Relaxed structures: YNbO4

One point defect at a time was put into YNbO4: Y-on-Nb antisite; H interstitial. The perfect cell has 24 atoms. Its lattice was held, and the atoms relaxed.

A neutral Y-on-Nb antisite in YNbO4 (P2/c), 24-atom cell, relaxed in PBE (Quantum ESPRESSO):
24
Lattice="4.856 0 5.0654 -5.128 5.4888 0.2693 -5.128 -5.4888 0.2693" pbc="T T T"
O -2.72 -2.955 0.239
O -2.57 2.313 0.399
Nb -1.338 1.112 1.157
Y -3.949 -1.404 1.261
Y -3.855 4.085 1.324
Y -6.466 1.204 1.427
O -5.233 -3.176 2.185
O -5.083 2.534 2.346
O -2.641 0.313 2.405
O -0.238 -0.29 2.496
O -7.835 0.195 2.829
O -5.328 -0.339 2.9
O -2.674 -2.361 2.984
O -2.558 3.082 3.052
Y 1.09 1.396 3.69
Nb -1.466 -1.117 3.783
Nb -1.481 4.372 3.866
Y -4.038 1.414 3.959
O -0.389 -2.406 4.598
O -0.273 3.128 4.665
O 2.419 -0.29 4.884
O -2.747 -0.339 5.019
O -0.24 0.195 5.09
O -0.306 -5.176 5.245

A neutral H interstitial in YNbO4 (P2/c), 24-atom cell, spin-polarized, relaxed in PBE (Quantum ESPRESSO):
25
Lattice="4.856 0 5.0654 -5.128 5.4888 0.2693 -5.128 -5.4888 0.2693" pbc="T T T"
O -2.591 2.204 0.402
O -7.72 2.196 0.684
Nb -1.395 0.949 1.11
Y -3.932 -1.518 1.267
Y -3.875 3.99 1.275
Nb -6.432 1.033 1.419
O -5.363 -3.256 2.183
O -5.212 2.261 2.153
O -0.203 -0.427 2.463
O -2.603 0.252 2.482
H -1.826 2.631 2.592
O -5.273 -0.335 2.713
O -7.704 0.24 2.754
O -2.624 3.046 3.035
O -2.732 -2.374 3.057
Y 1.077 1.341 3.652
Nb -1.485 -1.188 3.798
Y -4.028 1.354 3.937
Nb -1.328 4.459 3.917
O -0.235 -2.369 4.54
O -0.216 3.12 4.552
O 2.347 -0.384 4.876
O -0.292 -5.196 5.15
O -2.739 -0.438 5.127
O -0.352 0.279 5.122
